Relaxed structures: BaSe

Hydrostatic pressure was applied to BaSe. The atoms and the lattice relaxed at each pressure.

BaSe (Fm-3m), relaxed in optB88-vdW (CP2K):
{"group": "Fm-3m", "cell": {"a": 6.68}, "sites": [["Ba", "4a", 0, 0, 0], ["Se", "4b", 0, 0, 0.5]]}

BaSe (Fm-3m), at 1.5 GPa, relaxed in PBEsol (VASP):
{"group": "Fm-3m", "cell": {"a": 6.475}, "sites": [["Ba", "4a", 0, 0, 0], ["Se", "4b", 0, 0, 0.5]]}

BaSe (Fm-3m), at 1.5 GPa, relaxed in LDA (Quantum ESPRESSO):
{"group": "Fm-3m", "cell": {"a": 6.425}, "sites": [["Ba", "4a", 0, 0, 0], ["Se", "4b", 0, 0, 0.5]]}

BaSe (Fm-3m), at 1.5 GPa, relaxed in optB88-vdW (CP2K):
{"group": "Fm-3m", "cell": {"a": 6.6}, "sites": [["Ba", "4a", 0, 0, 0], ["Se", "4b", 0, 0, 0.5]]}

BaSe (Fm-3m), at 3 GPa, relaxed in PBEsol (VASP):
{"group": "Fm-3m", "cell": {"a": 6.411}, "sites": [["Ba", "4a", 0, 0, 0], ["Se", "4b", 0, 0, 0.5]]}

BaSe (Fm-3m), at 3 GPa, relaxed in LDA (Quantum ESPRESSO):
{"group": "Fm-3m", "cell": {"a": 6.366}, "sites": [["Ba", "4a", 0, 0, 0], ["Se", "4b", 0, 0, 0.5]]}

BaSe (Fm-3m), at 3 GPa, relaxed in optB88-vdW (CP2K):
{"group": "Fm-3m", "cell": {"a": 6.53}, "sites": [["Ba", "4a", 0, 0, 0], ["Se", "4b", 0, 0, 0.5]]}

BaSe (Fm-3m), at 6 GPa, relaxed in PBEsol (VASP):
{"group": "Fm-3m", "cell": {"a": 6.304}, "sites": [["Ba", "4a", 0, 0, 0], ["Se", "4b", 0, 0, 0.5]]}

BaSe (Fm-3m), at 6 GPa, relaxed in LDA (Quantum ESPRESSO):
{"group": "Fm-3m", "cell": {"a": 6.267}, "sites": [["Ba", "4a", 0, 0, 0], ["Se", "4b", 0, 0, 0.5]]}

BaSe (Fm-3m), at 6 GPa, relaxed in optB88-vdW (CP2K):
{"group": "Fm-3m", "cell": {"a": 6.416}, "sites": [["Ba", "4a", 0, 0, 0], ["Se", "4b", 0, 0, 0.5]]}
